Relaxed structures: Al3Ni2

In Al3Ni2, one Ni atom in 12 was replaced by Mo, Ru or Bi. All runs used one cell of 30 atoms, in which the atoms and the lattice relaxed.

Mo substituting for Ni in Al3Ni2 (P-3m1), 1 in 12, relaxed in r2SCAN:
{"group": "P31m", "cell": {"a": 7.0, "c": 9.831}, "sites": [["Al", "1a", 0, 0, 0.3289], ["Al", "1a", 0, 0, 0.8128], ["Al", "2b", "1/3", "2/3", 0.3286], ["Al", "2b", "1/3", "2/3", 0.8232], ["Al", "3c", 0, 0.3379, 0.6755], ["Al", "3c", 0, 0.3415, 0.1809], ["Al", "3c", 0, 0.654, 0.9887], ["Al", "3c", 0, 0.6679, 0.5026], ["Mo", "1a", 0, 0, 0.0704], ["Ni", "1a", 0, 0, 0.5716], ["Ni", "2b", "1/3", "2/3", 0.0751], ["Ni", "2b", "1/3", "2/3", 0.5749], ["Ni", "3c", 0, 0.3291, 0.9256], ["Ni", "3c", 0, 0.3378, 0.4308]]}

Mo substituting for Ni in Al3Ni2 (P-3m1), 1 in 12, relaxed in PBEsol:
{"group": "P31m", "cell": {"a": 6.992, "c": 9.821}, "sites": [["Al", "1a", 0, 0, 0.3283], ["Al", "1a", 0, 0, 0.8128], ["Al", "2b", "1/3", "2/3", 0.3279], ["Al", "2b", "1/3", "2/3", 0.823], ["Al", "3c", 0, 0.3378, 0.6758], ["Al", "3c", 0, 0.3405, 0.181], ["Al", "3c", 0, 0.6543, 0.9896], ["Al", "3c", 0, 0.668, 0.5024], ["Mo", "1a", 0, 0, 0.0701], ["Ni", "1a", 0, 0, 0.5711], ["Ni", "2b", "1/3", "2/3", 0.0747], ["Ni", "2b", "1/3", "2/3", 0.5745], ["Ni", "3c", 0, 0.3291, 0.9259], ["Ni", "3c", 0, 0.3378, 0.431]]}

Mo substituting for Ni in Al3Ni2 (P-3m1), 1 in 12, relaxed in HSE12:
{"group": "P31m", "cell": {"a": 6.98, "c": 9.822}, "sites": [["Al", "1a", 0, 0, 0.3296], ["Al", "1a", 0, 0, 0.8133], ["Al", "2b", "1/3", "2/3", 0.3293], ["Al", "2b", "1/3", "2/3", 0.823], ["Al", "3c", 0, 0.338, 0.6752], ["Al", "3c", 0, 0.3396, 0.1806], ["Al", "3c", 0, 0.6554, 0.9876], ["Al", "3c", 0, 0.6682, 0.503], ["Mo", "1a", 0, 0, 0.0718], ["Ni", "1a", 0, 0, 0.5709], ["Ni", "2b", "1/3", "2/3", 0.0744], ["Ni", "2b", "1/3", "2/3", 0.5748], ["Ni", "3c", 0, 0.3303, 0.9257], ["Ni", "3c", 0, 0.3389, 0.4317]]}

Mo substituting for Ni in Al3Ni2 (P-3m1), 1 in 12, relaxed in HSE06:
{"group": "P31m", "cell": {"a": 6.994, "c": 9.835}, "sites": [["Al", "1a", 0, 0, 0.3292], ["Al", "1a", 0, 0, 0.8134], ["Al", "2b", "1/3", "2/3", 0.3289], ["Al", "2b", "1/3", "2/3", 0.823], ["Al", "3c", 0, 0.338, 0.6753], ["Al", "3c", 0, 0.3396, 0.1807], ["Al", "3c", 0, 0.6553, 0.9882], ["Al", "3c", 0, 0.6681, 0.5028], ["Mo", "1a", 0, 0, 0.0716], ["Ni", "1a", 0, 0, 0.5711], ["Ni", "2b", "1/3", "2/3", 0.0746], ["Ni", "2b", "1/3", "2/3", 0.5748], ["Ni", "3c", 0, 0.3303, 0.9255], ["Ni", "3c", 0, 0.3387, 0.4315]]}

Ru substituting for Ni in Al3Ni2 (P-3m1), 1 in 12, relaxed in r2SCAN:
{"group": "P31m", "cell": {"a": 6.96, "c": 9.809}, "sites": [["Al", "1a", 0, 0, 0.3265], ["Al", "1a", 0, 0, 0.8204], ["Al", "2b", "1/3", "2/3", 0.3251], ["Al", "2b", "1/3", "2/3", 0.8235], ["Al", "3c", 0, 0.334, 0.1776], ["Al", "3c", 0, 0.3353, 0.6753], ["Al", "3c", 0, 0.6627, 0.9993], ["Al", "3c", 0, 0.6675, 0.5005], ["Ni", "1a", 0, 0, 0.5727], ["Ni", "2b", "1/3", "2/3", 0.0731], ["Ni", "2b", "1/3", "2/3", 0.5733], ["Ni", "3c", 0, 0.3361, 0.4288], ["Ni", "3c", 0, 0.3362, 0.9239], ["Ru", "1a", 0, 0, 0.0742]]}

Ru substituting for Ni in Al3Ni2 (P-3m1), 1 in 12, relaxed in PBEsol:
{"group": "P31m", "cell": {"a": 6.954, "c": 9.8}, "sites": [["Al", "1a", 0, 0, 0.3263], ["Al", "1a", 0, 0, 0.8202], ["Al", "2b", "1/3", "2/3", 0.3247], ["Al", "2b", "1/3", "2/3", 0.8232], ["Al", "3c", 0, 0.334, 0.1778], ["Al", "3c", 0, 0.3352, 0.6756], ["Al", "3c", 0, 0.6627, 0.9993], ["Al", "3c", 0, 0.6676, 0.5005], ["Ni", "1a", 0, 0, 0.5724], ["Ni", "2b", "1/3", "2/3", 0.0728], ["Ni", "2b", "1/3", "2/3", 0.573], ["Ni", "3c", 0, 0.3359, 0.9243], ["Ni", "3c", 0, 0.3361, 0.429], ["Ru", "1a", 0, 0, 0.074]]}

Ru substituting for Ni in Al3Ni2 (P-3m1), 1 in 12, relaxed in HSE12:
{"group": "P31m", "cell": {"a": 6.936, "c": 9.81}, "sites": [["Al", "1a", 0, 0, 0.3262], ["Al", "1a", 0, 0, 0.8213], ["Al", "2b", "1/3", "2/3", 0.3253], ["Al", "2b", "1/3", "2/3", 0.8234], ["Al", "3c", 0, 0.3324, 0.1774], ["Al", "3c", 0, 0.3353, 0.6748], ["Al", "3c", 0, 0.6634, 0.0002], ["Al", "3c", 0, 0.6677, 0.5004], ["Ni", "1a", 0, 0, 0.572], ["Ni", "2b", "1/3", "2/3", 0.0725], ["Ni", "2b", "1/3", "2/3", 0.5729], ["Ni", "3c", 0, 0.3366, 0.4294], ["Ni", "3c", 0, 0.3372, 0.924], ["Ru", "1a", 0, 0, 0.0741]]}

Ru substituting for Ni in Al3Ni2 (P-3m1), 1 in 12, relaxed in HSE06:
{"group": "P31m", "cell": {"a": 6.952, "c": 9.821}, "sites": [["Al", "1a", 0, 0, 0.3261], ["Al", "1a", 0, 0, 0.8211], ["Al", "2b", "1/3", "2/3", 0.3251], ["Al", "2b", "1/3", "2/3", 0.8234], ["Al", "3c", 0, 0.3326, 0.1774], ["Al", "3c", 0, 0.3353, 0.675], ["Al", "3c", 0, 0.6634, 0.0001], ["Al", "3c", 0, 0.6677, 0.5004], ["Ni", "1a", 0, 0, 0.5721], ["Ni", "2b", "1/3", "2/3", 0.0727], ["Ni", "2b", "1/3", "2/3", 0.573], ["Ni", "3c", 0, 0.3365, 0.4292], ["Ni", "3c", 0, 0.3371, 0.9239], ["Ru", "1a", 0, 0, 0.0741]]}

Bi substituting for Ni in Al3Ni2 (P-3m1), 1 in 12, relaxed in r2SCAN:
{"group": "P31m", "cell": {"a": 7.073, "c": 9.871}, "sites": [["Al", "1a", 0, 0, 0.3536], ["Al", "1a", 0, 0, 0.8092], ["Al", "2b", "1/3", "2/3", 0.3345], ["Al", "2b", "1/3", "2/3", 0.8201], ["Al", "3c", 0, 0.335, 0.6753], ["Al", "3c", 0, 0.3917, 0.1822], ["Al", "3c", 0, 0.6422, 0.969], ["Al", "3c", 0, 0.665, 0.5052], ["Bi", "1a", 0, 0, 0.0902], ["Ni", "1a", 0, 0, 0.5791], ["Ni", "2b", "1/3", "2/3", 0.0712], ["Ni", "2b", "1/3", "2/3", 0.577], ["Ni", "3c", 0, 0.3187, 0.9278], ["Ni", "3c", 0, 0.3341, 0.4279]]}

Bi substituting for Ni in Al3Ni2 (P-3m1), 1 in 12, relaxed in PBEsol:
{"group": "P31m", "cell": {"a": 7.065, "c": 9.868}, "sites": [["Al", "1a", 0, 0, 0.3534], ["Al", "1a", 0, 0, 0.8094], ["Al", "2b", "1/3", "2/3", 0.3344], ["Al", "2b", "1/3", "2/3", 0.8197], ["Al", "3c", 0, 0.335, 0.6757], ["Al", "3c", 0, 0.3921, 0.1823], ["Al", "3c", 0, 0.6428, 0.9684], ["Al", "3c", 0, 0.6651, 0.5055], ["Bi", "1a", 0, 0, 0.0905], ["Ni", "1a", 0, 0, 0.579], ["Ni", "2b", "1/3", "2/3", 0.0703], ["Ni", "2b", "1/3", "2/3", 0.5767], ["Ni", "3c", 0, 0.3188, 0.9281], ["Ni", "3c", 0, 0.3342, 0.4284]]}

Bi substituting for Ni in Al3Ni2 (P-3m1), 1 in 12, relaxed in HSE12:
{"group": "P31m", "cell": {"a": 7.061, "c": 9.837}, "sites": [["Al", "1a", 0, 0, 0.3519], ["Al", "1a", 0, 0, 0.8068], ["Al", "2b", "1/3", "2/3", 0.3354], ["Al", "2b", "1/3", "2/3", 0.8204], ["Al", "3c", 0, 0.3353, 0.6752], ["Al", "3c", 0, 0.3902, 0.1825], ["Al", "3c", 0, 0.6397, 0.9695], ["Al", "3c", 0, 0.6643, 0.5052], ["Bi", "1a", 0, 0, 0.0867], ["Ni", "1a", 0, 0, 0.577], ["Ni", "2b", "1/3", "2/3", 0.0708], ["Ni", "2b", "1/3", "2/3", 0.577], ["Ni", "3c", 0, 0.3162, 0.9292], ["Ni", "3c", 0, 0.3333, 0.4285]]}

Bi substituting for Ni in Al3Ni2 (P-3m1), 1 in 12, relaxed in HSE06:
{"group": "P31m", "cell": {"a": 7.074, "c": 9.858}, "sites": [["Al", "1a", 0, 0, 0.3522], ["Al", "1a", 0, 0, 0.8073], ["Al", "2b", "1/3", "2/3", 0.3352], ["Al", "2b", "1/3", "2/3", 0.8203], ["Al", "3c", 0, 0.3352, 0.6753], ["Al", "3c", 0, 0.3906, 0.1825], ["Al", "3c", 0, 0.6402, 0.9694], ["Al", "3c", 0, 0.6645, 0.5052], ["Bi", "1a", 0, 0, 0.0874], ["Ni", "1a", 0, 0, 0.5774], ["Ni", "2b", "1/3", "2/3", 0.0709], ["Ni", "2b", "1/3", "2/3", 0.5771], ["Ni", "3c", 0, 0.3167, 0.9288], ["Ni", "3c", 0, 0.3335, 0.4284]]}
